Mg3Zn5S5Se3 (P3m1)

The starting structure is that of ZnS (P6_3mc), with 3/8 of the S replaced by Se and 3/8 of the Zn replaced by Mg in one ordered arrangement.

Method
Our DFT code relaxed the cell in r2SCAN, with our DFT code's soft PAW datasets, plane waves to 500 eV, Gaussian smearing of 0.02 eV. That geometry also served for the hybrid HSE06 (our DFT code). A copy was also relaxed with PBEsol (our DFT code).

Computing times, on virtual CPUs of a shared AMD EPYC server
Method | k-points | One run
r2SCAN (our DFT code) | 7×7×1 | 47 s on 1 CPU
PBEsol (our DFT code) | 7×7×1 | 38 s on 1 CPU
LAK (VASP) | 7×7×1 | not given
r2SCAN0 (VASP) | 4×4×1 | not given
HSE06 (our DFT code) | 4×4×1 | 1.7 min on 2 CPUs
One run is the wall time to compute the 16-atom cell from scratch, at fixed geometry with those k-points, plus any analysis of its bands, orbitals and charges, which differs between methods.

The formation energy's elemental references include the S8 molecule.

Structure
The crystal is trigonal, P3m1 (No. 156), with a = 3.957 Å, c = 25.847 Å. Its sites are Mg 1b (1/3, 2/3, 0.7471), 1c (2/3, 1/3, 0.8740), 1a (0, 0, 0.5018); S 1a (0, 0, 0.5969), 1c (2/3, 1/3, 0.9690), 1b (1/3, 2/3, 0.8418), 1b (1/3, 2/3, 0.4701), 1c (2/3, 1/3, 0.7152); Zn 1b (1/3, 2/3, 0.1241), 1a (0, 0, 0.9966), 1c (2/3, 1/3, 0.2518), 1b (1/3, 2/3, 0.3799), 1c (2/3, 1/3, 0.6248); Se 1b (1/3, 2/3, 0.2189), 1c (2/3, 1/3, 0.3467), 1a (0, 0, 0.0915).

Properties
Property | r2SCAN | HSE06 | PBEsol
Band gap (eV) | 2.09 | 2.64 | 1.45
Formation energy (eV/atom) | −1.179 | n/a | −0.979
Volume per atom (Å³) | 21.91 | n/a | 21.62
Mean static permittivity | 8.1 | n/a | 8.6

In r2SCAN the gap is direct; the valence edge is mainly Se p. r2SCAN0 typically makes a semiconductor's gap 0.7 eV too wide. The hybrid r2SCAN0 in the program VASP disagrees on the band gap, giving 3.69 eV.

Stability
At 0 K, r2SCAN finds no imaginary vibration at the zone centre.